Relaxed structures: HfAlC2

Films of HfAlC2 with (110) faces were cut to different thicknesses. Each has the bulk's composition, and bare surfaces. Indices refer to the conventional cell of the ordered crystal (P4/mmm). On the cubic axes of the simpler crystal in which Al and Hf aren't told apart, (110) is of the type {100}. The in-plane lattice was held at the bulk's, and all atoms relaxed.

The (110) surface of HfAlC2 (P4/mmm), 6.8 Å film, relaxed in r2SCAN:
12
Lattice="4.4619 0 0 0 4.5254 0 0 0 17.5028" pbc="T T F"
C 0 0 6.513
Hf 0 2.263 6.474
C 2.231 2.263 6.555
Al 2.231 0 6.717
Hf 0 0 8.751
C 2.231 0 8.751
C 0 2.263 8.751
Al 2.231 2.263 8.751
Al 2.231 0 10.786
C 2.231 2.263 10.948
C 0 0 10.99
Hf 0 2.263 11.029

The (110) surface of HfAlC2 (P4/mmm), 6.8 Å film, relaxed in PBEsol:
12
Lattice="4.4391 0 0 0 4.5028 0 0 0 17.5028" pbc="T T F"
C 0 0 6.523
Hf 0 2.251 6.486
C 2.22 2.251 6.552
Al 2.22 0 6.712
Hf 0 0 8.751
C 2.22 0 8.751
C 0 2.251 8.751
Al 2.22 2.251 8.751
Al 2.22 0 10.791
C 0 0 10.98
Hf 0 2.251 11.017
C 2.22 2.251 10.951

The (110) surface of HfAlC2 (P4/mmm), 6.8 Å film, relaxed in r2SCAN+SOC:
12
Lattice="4.4565 0 0 0 4.5219 0 0 0 17.5028" pbc="T T F"
C 0 0 6.515
Hf 0 2.261 6.478
C 2.228 2.261 6.551
Al 2.228 0 6.715
Hf 0 0 8.751
C 2.228 0 8.751
C 0 2.261 8.751
Al 2.228 2.261 8.751
Al 2.228 0 10.788
C 0 0 10.988
Hf 0 2.261 11.025
C 2.228 2.261 10.952

The (110) surface of HfAlC2 (P4/mmm), 9.0 Å film, relaxed in r2SCAN:
16
Lattice="4.4619 0 0 0 4.5254 0 0 0 19.7542" pbc="T T F"
C 0 0 6.528
Hf 0 2.263 6.459
C 2.231 2.263 6.592
Al 2.231 0 6.746
C 0 2.263 8.692
Hf 0 0 8.769
C 2.231 0 8.812
Al 2.231 2.263 8.787
C 2.231 2.263 10.942
Al 2.231 0 10.968
Hf 0 2.263 10.985
C 0 0 11.063
Al 2.231 2.263 13.008
C 2.231 0 13.162
C 0 2.263 13.226
Hf 0 0 13.295

The (110) surface of HfAlC2 (P4/mmm), 9.0 Å film, relaxed in PBEsol:
16
Lattice="4.4391 0 0 0 4.5028 0 0 0 19.7542" pbc="T T F"
C 0 0 6.538
Hf 0 2.251 6.471
C 2.22 2.251 6.599
Al 2.22 0 6.749
C 0 2.251 8.697
Hf 0 0 8.774
C 2.22 0 8.818
Al 2.22 2.251 8.789
C 2.22 2.251 10.936
Al 2.22 0 10.965
Hf 0 2.251 10.98
C 0 0 11.057
Al 2.22 2.251 13.005
C 2.22 0 13.156
C 0 2.251 13.216
Hf 0 0 13.283

The (110) surface of HfAlC2 (P4/mmm), 9.0 Å film, relaxed in r2SCAN+SOC:
16
Lattice="4.4565 0 0 0 4.5219 0 0 0 19.7542" pbc="T T F"
C 0 0 6.528
Hf 0 2.261 6.462
C 2.228 2.261 6.586
Al 2.228 0 6.743
C 0 2.261 8.694
Hf 0 0 8.77
C 2.228 0 8.809
Al 2.228 2.261 8.785
C 2.228 2.261 10.945
Al 2.228 0 10.969
Hf 0 2.261 10.984
C 0 0 11.06
Al 2.228 2.261 13.011
C 2.228 0 13.168
C 0 2.261 13.226
Hf 0 0 13.292

The (110) surface of HfAlC2 (P4/mmm), 11.3 Å film, relaxed in r2SCAN:
20
Lattice="4.4619 0 0 0 4.5254 0 0 0 22.0057" pbc="T T F"
C 0 0 6.537
Hf 0 2.263 6.466
C 2.231 2.263 6.578
Al 2.231 0 6.748
C 0 2.263 8.704
Hf 0 0 8.757
C 2.231 0 8.825
Al 2.231 2.263 8.791
C 0 0 11.003
Al 2.231 0 11.003
Hf 0 2.263 11.003
C 2.231 2.263 11.003
Hf 0 0 13.249
C 2.231 0 13.181
Al 2.231 2.263 13.214
C 0 2.263 13.301
Al 2.231 0 15.258
C 2.231 2.263 15.428
C 0 0 15.469
Hf 0 2.263 15.54

The (110) surface of HfAlC2 (P4/mmm), 11.3 Å film, relaxed in PBEsol:
20
Lattice="4.4391 0 0 0 4.5028 0 0 0 22.0057" pbc="T T F"
Hf 0 2.251 6.482
C 0 0 6.552
C 2.22 2.251 6.589
Al 2.22 0 6.758
C 0 2.251 8.711
Hf 0 0 8.764
C 2.22 0 8.841
Al 2.22 2.251 8.803
C 0 0 11.003
Al 2.22 0 11.003
Hf 0 2.251 11.003
C 2.22 2.251 11.003
Hf 0 0 13.241
C 2.22 0 13.165
Al 2.22 2.251 13.202
C 0 2.251 13.294
Al 2.22 0 15.248
C 2.22 2.251 15.416
C 0 0 15.454
Hf 0 2.251 15.523

The (110) surface of HfAlC2 (P4/mmm), 11.3 Å film, relaxed in r2SCAN+SOC:
20
Lattice="4.4565 0 0 0 4.5219 0 0 0 22.0057" pbc="T T F"
C 0 0 6.538
Hf 0 2.261 6.468
C 2.228 2.261 6.574
Al 2.228 0 6.745
C 0 2.261 8.707
Hf 0 0 8.758
C 2.228 0 8.823
Al 2.228 2.261 8.791
C 0 0 11.003
Al 2.228 0 11.003
Hf 0 2.261 11.003
C 2.228 2.261 11.003
Hf 0 0 13.248
C 2.228 0 13.183
Al 2.228 2.261 13.214
C 0 2.261 13.299
Al 2.228 0 15.26
C 2.228 2.261 15.432
C 0 0 15.468
Hf 0 2.261 15.538

The (110) surface of HfAlC2 (P4/mmm), 13.5 Å film, relaxed in r2SCAN:
24
Lattice="4.4619 0 0 0 4.5254 0 0 0 24.2571" pbc="T T F"
C 0 0 6.531
Hf 0 2.263 6.455
C 2.231 2.263 6.56
Al 2.231 0 6.738
C 0 2.263 8.701
Hf 0 0 8.755
C 2.231 0 8.812
Al 2.231 2.263 8.767
C 0 0 11.013
Al 2.231 0 11.002
Hf 0 2.263 10.979
C 2.231 2.263 11.023
C 2.231 0 13.234
C 0 2.263 13.244
Hf 0 0 13.278
Al 2.231 2.263 13.255
C 2.231 2.263 15.445
Al 2.231 0 15.49
Hf 0 2.263 15.503
C 0 0 15.556
Al 2.231 2.263 17.519
C 2.231 0 17.697
C 0 2.263 17.726
Hf 0 0 17.802

The (110) surface of HfAlC2 (P4/mmm), 13.5 Å film, relaxed in PBEsol:
24
Lattice="4.4391 0 0 0 4.5028 0 0 0 24.2571" pbc="T T F"
Hf 0 2.251 6.48
C 0 0 6.551
C 2.22 2.251 6.58
Al 2.22 0 6.755
C 0 2.251 8.715
Hf 0 0 8.769
C 2.22 0 8.835
Al 2.22 2.251 8.791
C 0 0 11.016
Al 2.22 0 11.014
Hf 0 2.251 10.983
C 2.22 2.251 11.033
C 2.22 0 13.224
C 0 2.251 13.241
Al 2.22 2.251 13.243
Hf 0 0 13.274
C 2.22 2.251 15.422
C 0 0 15.542
Al 2.22 0 15.466
Hf 0 2.251 15.489
Al 2.22 2.251 17.502
C 2.22 0 17.677
C 0 2.251 17.706
Hf 0 0 17.777

The (110) surface of HfAlC2 (P4/mmm), 13.5 Å film, relaxed in r2SCAN+SOC:
24
Lattice="4.4565 0 0 0 4.5219 0 0 0 24.2571" pbc="T T F"
C 0 0 6.532
Hf 0 2.261 6.46
C 2.228 2.261 6.559
Al 2.228 0 6.737
C 0 2.261 8.705
Hf 0 0 8.756
C 2.228 0 8.812
Al 2.228 2.261 8.77
C 0 0 11.012
Al 2.228 0 11.004
Hf 0 2.261 10.981
C 2.228 2.261 11.023
C 2.228 0 13.234
C 0 2.261 13.245
Hf 0 0 13.276
Al 2.228 2.261 13.254
C 2.228 2.261 15.445
Al 2.228 0 15.487
Hf 0 2.261 15.501
C 0 0 15.552
Al 2.228 2.261 17.52
C 2.228 0 17.698
C 0 2.261 17.725
Hf 0 0 17.797
